Relaxed structures: Ga3AsSb2

In Ga3AsSb2, one As atom in 4 was replaced by Ge, Se or Te. All runs used one cell of 24 atoms, in which the atoms and the lattice relaxed.

Te substituting for As in Ga3AsSb2 (P3m1), 1 in 4, relaxed in PBE (GPAW):
{"group": "P3m1", "cell": {"a": 8.694, "c": 10.594}, "sites": [["As", "3d", 0.5011, 0.0022, 0.7511], ["Ga", "1a", 0, 0, 0.0075], ["Ga", "1b", "1/3", "2/3", 0.3301], ["Ga", "1c", "2/3", "1/3", 0.6782], ["Ga", "3d", 0.0021, 0.501, 0.9883], ["Ga", "3d", 0.1798, 0.3596, 0.6731], ["Ga", "3d", 0.3356, 0.1678, 0.3343], ["Sb", "1b", "1/3", "2/3", 0.0765], ["Sb", "1c", "2/3", "1/3", 0.4235], ["Sb", "3d", 0.1673, 0.3345, 0.4189], ["Sb", "3d", 0.3383, 0.1691, 0.0792], ["Te", "1a", 0, 0, 0.7492]]}
